Relaxed structures: CeLaCd3Pb3

Biaxial strain was applied to CeLaCd3Pb3 in the (100) plane. Positive strain is tensile. The atoms and the rest of the lattice relaxed, so that the only stress is the imposed one.

CeLaCd3Pb3 (P-4m2), relaxed in PBEsol (GPAW):
{"group": "P-4m2", "cell": {"a": 4.696, "c": 9.419}, "sites": [["Cd", "1c", 0.5, 0.5, 0.5], ["Cd", "2g", 0, 0.5, 0.7478], ["Ce", "1a", 0, 0, 0], ["La", "1d", 0, 0, 0.5], ["Pb", "1b", 0.5, 0.5, 0], ["Pb", "2g", 0, 0.5, 0.2564]]}

CeLaCd3Pb3 (P-4m2), -2.4% biaxial strain in the (100) plane, relaxed in r2SCAN (VASP):
{"group": "Pmm2", "cell": {"a": 4.651, "b": 4.881, "c": 9.34}, "sites": [["Cd", "1b", 0, 0.5, 0.7452], ["Cd", "1c", 0.5, 0, 0.2505], ["Cd", "1d", 0.5, 0.5, 0.5055], ["Ce", "1a", 0, 0, 0.9991], ["La", "1a", 0, 0, 0.4992], ["Pb", "1b", 0, 0.5, 0.2577], ["Pb", "1c", 0.5, 0, 0.7442], ["Pb", "1d", 0.5, 0.5, 0.9986]]}

CeLaCd3Pb3 (P-4m2), -2.4% biaxial strain in the (100) plane, relaxed in PBEsol (GPAW):
{"group": "Pmm2", "cell": {"a": 4.584, "b": 4.81, "c": 9.193}, "sites": [["Cd", "1b", 0, 0.5, 0.7455], ["Cd", "1c", 0.5, 0, 0.2502], ["Cd", "1d", 0.5, 0.5, 0.5057], ["Ce", "1a", 0, 0, 0.9995], ["La", "1a", 0, 0, 0.4988], ["Pb", "1b", 0, 0.5, 0.2574], ["Pb", "1c", 0.5, 0, 0.7447], ["Pb", "1d", 0.5, 0.5, 0.9982]]}

CeLaCd3Pb3 (P-4m2), -1.2% biaxial strain in the (100) plane, relaxed in r2SCAN (VASP):
{"group": "Pmm2", "cell": {"a": 4.708, "b": 4.823, "c": 9.455}, "sites": [["Cd", "1b", 0, 0.5, 0.7463], ["Cd", "1c", 0.5, 0, 0.2514], ["Cd", "1d", 0.5, 0.5, 0.503], ["Ce", "1a", 0, 0, 0.9994], ["La", "1a", 0, 0, 0.4996], ["Pb", "1b", 0, 0.5, 0.2574], ["Pb", "1c", 0.5, 0, 0.7436], ["Pb", "1d", 0.5, 0.5, 0.9993]]}

CeLaCd3Pb3 (P-4m2), -1.2% biaxial strain in the (100) plane, relaxed in PBEsol (GPAW):
{"group": "Pmm2", "cell": {"a": 4.64, "b": 4.753, "c": 9.306}, "sites": [["Cd", "1b", 0, 0.5, 0.7465], ["Cd", "1c", 0.5, 0, 0.2512], ["Cd", "1d", 0.5, 0.5, 0.5031], ["Ce", "1a", 0, 0, 0.9996], ["La", "1a", 0, 0, 0.4994], ["Pb", "1b", 0, 0.5, 0.2569], ["Pb", "1c", 0.5, 0, 0.7441], ["Pb", "1d", 0.5, 0.5, 0.9992]]}

CeLaCd3Pb3 (P-4m2), +1.2% biaxial strain in the (100) plane, relaxed in r2SCAN (VASP):
{"group": "Pmm2", "cell": {"a": 4.708, "b": 4.822, "c": 9.684}, "sites": [["Cd", "1b", 0, 0.5, 0.7463], ["Cd", "1c", 0.5, 0, 0.2513], ["Cd", "1d", 0.5, 0.5, 0.5036], ["Ce", "1a", 0, 0, 0.9991], ["La", "1a", 0, 0, 0.4995], ["Pb", "1b", 0, 0.5, 0.2573], ["Pb", "1c", 0.5, 0, 0.7434], ["Pb", "1d", 0.5, 0.5, 0.9995]]}

CeLaCd3Pb3 (P-4m2), +1.2% biaxial strain in the (100) plane, relaxed in PBEsol (GPAW):
{"group": "Pmm2", "cell": {"a": 4.639, "b": 4.753, "c": 9.532}, "sites": [["Cd", "1b", 0, 0.5, 0.7467], ["Cd", "1c", 0.5, 0, 0.2508], ["Cd", "1d", 0.5, 0.5, 0.5036], ["Ce", "1a", 0, 0, 0.9994], ["La", "1a", 0, 0, 0.4994], ["Pb", "1b", 0, 0.5, 0.2568], ["Pb", "1c", 0.5, 0, 0.7441], ["Pb", "1d", 0.5, 0.5, 0.9993]]}

CeLaCd3Pb3 (P-4m2), +2.4% biaxial strain in the (100) plane, relaxed in r2SCAN (VASP):
{"group": "Pmm2", "cell": {"a": 4.651, "b": 4.88, "c": 9.799}, "sites": [["Cd", "1b", 0, 0.5, 0.7452], ["Cd", "1c", 0.5, 0, 0.2499], ["Cd", "1d", 0.5, 0.5, 0.5083], ["Ce", "1a", 0, 0, 0.9976], ["La", "1a", 0, 0, 0.4989], ["Pb", "1b", 0, 0.5, 0.2571], ["Pb", "1c", 0.5, 0, 0.7436], ["Pb", "1d", 0.5, 0.5, 0.9993]]}

CeLaCd3Pb3 (P-4m2), +2.4% biaxial strain in the (100) plane, relaxed in PBEsol (GPAW):
{"group": "Pmm2", "cell": {"a": 4.582, "b": 4.809, "c": 9.645}, "sites": [["Cd", "1b", 0, 0.5, 0.7457], ["Cd", "1c", 0.5, 0, 0.2493], ["Cd", "1d", 0.5, 0.5, 0.5078], ["Ce", "1a", 0, 0, 0.9984], ["La", "1a", 0, 0, 0.4987], ["Pb", "1b", 0, 0.5, 0.257], ["Pb", "1c", 0.5, 0, 0.7445], ["Pb", "1d", 0.5, 0.5, 0.9987]]}

CeLaCd3Pb3 (P-4m2), +2.4% biaxial strain in the (100) plane, other dimensions held, relaxed in r2SCAN (VASP):
{"group": "Pmm2", "cell": {"a": 4.765, "b": 4.88, "c": 9.799}, "sites": [["Cd", "1b", 0, 0.5, 0.7463], ["Cd", "1c", 0.5, 0, 0.2511], ["Cd", "1d", 0.5, 0.5, 0.5041], ["Ce", "1a", 0, 0, 0.9989], ["La", "1a", 0, 0, 0.4996], ["Pb", "1b", 0, 0.5, 0.2573], ["Pb", "1c", 0.5, 0, 0.7432], ["Pb", "1d", 0.5, 0.5, 0.9995]]}

CeLaCd3Pb3 (P-4m2), +2.4% biaxial strain in the (100) plane, other dimensions held, relaxed in PBEsol (GPAW):
{"group": "Pmm2", "cell": {"a": 4.696, "b": 4.809, "c": 9.645}, "sites": [["Cd", "1b", 0, 0.5, 0.7468], ["Cd", "1c", 0.5, 0, 0.2505], ["Cd", "1d", 0.5, 0.5, 0.5041], ["Ce", "1a", 0, 0, 0.9992], ["La", "1a", 0, 0, 0.4994], ["Pb", "1b", 0, 0.5, 0.2567], ["Pb", "1c", 0.5, 0, 0.744], ["Pb", "1d", 0.5, 0.5, 0.9993]]}
